Relaxed structures: MgO2

In MgO2, one Mg atom in 16 was replaced by Ge or As. All runs used one cell of 48 atoms, in which the atoms and the lattice relaxed.

MgO2 (Pa-3), relaxed in SG4 (VASP):
{"group": "Pa-3", "cell": {"a": 4.835}, "sites": [["Mg", "4b", 0, 0, 0.5], ["O", "8c", 0.0888, 0.0888, 0.0888]]}

MgO2 (Pa-3), relaxed in r2SCAN+D3(BJ) (our DFT code):
{"group": "Pa-3", "cell": {"a": 4.816}, "sites": [["Mg", "4b", 0, 0, 0.5], ["O", "8c", 0.089, 0.089, 0.089]]}

Ge substituting for Mg in MgO2 (Pa-3), 1 in 16, relaxed in r2SCAN (our DFT code):
{"group": "R-3", "cell": {"a": 13.762, "c": 8.448}, "sites": [["Ge", "3a", 0, 0, 0], ["Mg", "9e", 0, 0.5, 0], ["Mg", "18f", 0.0004, 0.7478, 0.9986], ["Mg", "18f", 0.0839, 0.1678, 0.6637], ["O", "6c", 0, 0, 0.4115], ["O", "18f", 0.0008, 0.4999, 0.5883], ["O", "18f", 0.025, 0.388, 0.1386], ["O", "18f", 0.0265, 0.8782, 0.1482], ["O", "18f", 0.0305, 0.8099, 0.4711], ["O", "18f", 0.0532, 0.1984, 0.1986]]}

Ge substituting for Mg in MgO2 (Pa-3), 1 in 16, relaxed in PBEsol (our DFT code):
{"group": "R-3", "cell": {"a": 13.772, "c": 8.461}, "sites": [["Ge", "3a", 0, 0, 0], ["Mg", "9e", 0, 0.5, 0], ["Mg", "18f", 0.0004, 0.748, 0.9985], ["Mg", "18f", 0.0839, 0.9161, 0.6638], ["O", "6c", 0, 0, 0.4121], ["O", "18f", 0.0007, 0.4999, 0.5878], ["O", "18f", 0.0251, 0.3881, 0.1389], ["O", "18f", 0.0269, 0.8791, 0.1478], ["O", "18f", 0.0302, 0.8096, 0.4712], ["O", "18f", 0.0533, 0.1983, 0.1985]]}

Ge substituting for Mg in MgO2 (Pa-3), 1 in 16, relaxed in SG4 (VASP):
{"group": "R-3", "cell": {"a": 13.756, "c": 8.449}, "sites": [["Ge", "3a", 0, 0, 0], ["Mg", "9e", 0, 0.5, 0], ["Mg", "18f", 0.0004, 0.7479, 0.9984], ["Mg", "18f", 0.0839, 0.9161, 0.6639], ["O", "6c", 0, 0, 0.4116], ["O", "18f", 0.0007, 0.4998, 0.5882], ["O", "18f", 0.0248, 0.388, 0.1387], ["O", "18f", 0.0266, 0.8788, 0.1476], ["O", "18f", 0.0304, 0.8099, 0.4711], ["O", "18f", 0.0531, 0.1985, 0.1986]]}

Ge substituting for Mg in MgO2 (Pa-3), 1 in 16, relaxed in r2SCAN+D3(BJ) (our DFT code):
{"group": "R-3", "cell": {"a": 13.711, "c": 8.416}, "sites": [["Ge", "3a", 0, 0, 0], ["Mg", "9e", 0, 0.5, 0], ["Mg", "18f", 0.0004, 0.7478, 0.9985], ["Mg", "18f", 0.0838, 0.1678, 0.6638], ["O", "6c", 0, 0, 0.4113], ["O", "18f", 0.0008, 0.4999, 0.5885], ["O", "18f", 0.0249, 0.388, 0.1386], ["O", "18f", 0.0265, 0.878, 0.1481], ["O", "18f", 0.0306, 0.8101, 0.471], ["O", "18f", 0.053, 0.1984, 0.1986]]}

As substituting for Mg in MgO2 (Pa-3), 1 in 16, spin-polarized, relaxed in r2SCAN (our DFT code) (doubtful: the cell's symmetry or starting geometry may have kept it from a lower structure):
{"group": "R-3", "cell": {"a": 13.758, "c": 8.436}, "sites": [["As", "3a", 0, 0, 0], ["Mg", "9e", 0, 0.5, 0], ["Mg", "18f", 0.0004, 0.252, 0.0023], ["Mg", "18f", 0.0829, 0.9149, 0.6637], ["O", "6c", 0, 0, 0.4115], ["O", "18f", 0.0007, 0.5005, 0.5884], ["O", "18f", 0.0229, 0.8829, 0.1414], ["O", "18f", 0.024, 0.3879, 0.1392], ["O", "18f", 0.029, 0.8088, 0.4691], ["O", "18f", 0.0519, 0.1997, 0.2004]]}

As substituting for Mg in MgO2 (Pa-3), 1 in 16, spin-polarized, relaxed in PBEsol (our DFT code) (doubtful: the cell's symmetry or starting geometry may have kept it from a lower structure):
{"group": "R-3", "cell": {"a": 13.769, "c": 8.448}, "sites": [["As", "3a", 0, 0, 0], ["Mg", "9e", 0, 0.5, 0], ["Mg", "18f", 0.0004, 0.252, 0.0023], ["Mg", "18f", 0.0828, 0.9148, 0.6638], ["O", "6c", 0, 0, 0.4121], ["O", "18f", 0.0006, 0.5005, 0.5878], ["O", "18f", 0.0233, 0.8835, 0.1412], ["O", "18f", 0.0243, 0.3881, 0.1394], ["O", "18f", 0.0288, 0.8085, 0.4692], ["O", "18f", 0.0521, 0.1994, 0.2001]]}

As substituting for Mg in MgO2 (Pa-3), 1 in 16, spin-polarized, relaxed in r2SCAN+D3(BJ) (our DFT code) (doubtful: the cell's symmetry or starting geometry may have kept it from a lower structure):
{"group": "R-3", "cell": {"a": 13.706, "c": 8.405}, "sites": [["As", "3a", 0, 0, 0], ["Mg", "9e", 0, 0.5, 0], ["Mg", "18f", 0.0004, 0.2521, 0.0022], ["Mg", "18f", 0.0829, 0.9149, 0.6637], ["O", "6c", 0, 0, 0.4113], ["O", "18f", 0.0007, 0.5005, 0.5886], ["O", "18f", 0.0227, 0.8826, 0.1415], ["O", "18f", 0.0239, 0.3879, 0.1392], ["O", "18f", 0.0291, 0.8089, 0.4691], ["O", "18f", 0.0518, 0.1998, 0.2004]]}
